Relaxed structures: CdS

In CdS, one Cd atom in 18 was replaced by Ge or W. All runs used one cell of 36 atoms, in which the atoms and the lattice relaxed.

Ge substituting for Cd in CdS (P63mc), 1 in 18, relaxed in r2SCAN:
{"group": "R3m", "cell": {"a": 12.507, "c": 20.361}, "sites": [["Cd", "3a", 0, 0, 0.2216], ["Cd", "3a", 0, 0, 0.5546], ["Cd", "9b", 0.2217, 0.4434, 0.7236], ["Cd", "9b", 0.2219, 0.4438, 0.3871], ["Cd", "9b", 0.2222, 0.1111, 0.3884], ["Cd", "18c", 0, 0.3326, 0.5554], ["Ge", "3a", 0, 0, 0.8894], ["S", "3a", 0, 0, 0.0187], ["S", "3a", 0, 0, 0.3473], ["S", "3a", 0, 0, 0.6802], ["S", "9b", 0.2208, 0.4416, 0.5125], ["S", "9b", 0.2218, 0.4436, 0.8487], ["S", "9b", 0.2222, 0.4444, 0.1805], ["S", "18c", 0.0009, 0.334, 0.6806]]}

Ge substituting for Cd in CdS (P63mc), 1 in 18, relaxed in PBEsol:
{"group": "R3m", "cell": {"a": 12.388, "c": 20.192}, "sites": [["Cd", "3a", 0, 0, 0.2217], ["Cd", "3a", 0, 0, 0.5548], ["Cd", "9b", 0.2217, 0.4434, 0.7235], ["Cd", "9b", 0.2218, 0.4437, 0.3872], ["Cd", "9b", 0.2221, 0.111, 0.3885], ["Cd", "18c", 0.0007, 0.334, 0.2221], ["Ge", "3a", 0, 0, 0.8894], ["S", "3a", 0, 0, 0.0182], ["S", "3a", 0, 0, 0.3472], ["S", "3a", 0, 0, 0.6802], ["S", "9b", 0.2208, 0.4415, 0.5124], ["S", "9b", 0.2218, 0.4437, 0.8485], ["S", "9b", 0.2222, 0.1111, 0.5138], ["S", "18c", 0.0009, 0.3341, 0.6806]]}

W substituting for Cd in CdS (P63mc), 1 in 18, spin-polarized, relaxed in r2SCAN:
{"group": "R3m", "cell": {"a": 12.456, "c": 20.296}, "sites": [["Cd", "3a", 0, 0, 0.223], ["Cd", "3a", 0, 0, 0.5556], ["Cd", "9b", 0.2196, 0.1098, 0.0537], ["Cd", "9b", 0.2213, 0.1106, 0.723], ["Cd", "9b", 0.2222, 0.4443, 0.0558], ["Cd", "18c", 0.0003, 0.3347, 0.5557], ["S", "3a", 0, 0, 0.0022], ["S", "3a", 0, 0, 0.348], ["S", "3a", 0, 0, 0.6807], ["S", "9b", 0.2056, 0.1028, 0.8507], ["S", "9b", 0.2211, 0.1105, 0.1793], ["S", "9b", 0.222, 0.4441, 0.1813], ["S", "18c", 0.0005, 0.3334, 0.3481], ["W", "3a", 0, 0, 0.8861]]}

W substituting for Cd in CdS (P63mc), 1 in 18, spin-polarized, relaxed in PBEsol:
{"group": "R3m", "cell": {"a": 12.345, "c": 20.142}, "sites": [["Cd", "3a", 0, 0, 0.2232], ["Cd", "3a", 0, 0, 0.5558], ["Cd", "9b", 0.2192, 0.1096, 0.0538], ["Cd", "9b", 0.2216, 0.1108, 0.7227], ["Cd", "9b", 0.2222, 0.1111, 0.3894], ["Cd", "18c", 0.0013, 0.3335, 0.8893], ["S", "3a", 0, 0, 0.0006], ["S", "3a", 0, 0, 0.348], ["S", "3a", 0, 0, 0.6808], ["S", "9b", 0.2049, 0.1025, 0.8506], ["S", "9b", 0.221, 0.1105, 0.1792], ["S", "9b", 0.2221, 0.4442, 0.1814], ["S", "18c", 0, 0.3336, 0.0149], ["W", "3a", 0, 0, 0.8853]]}
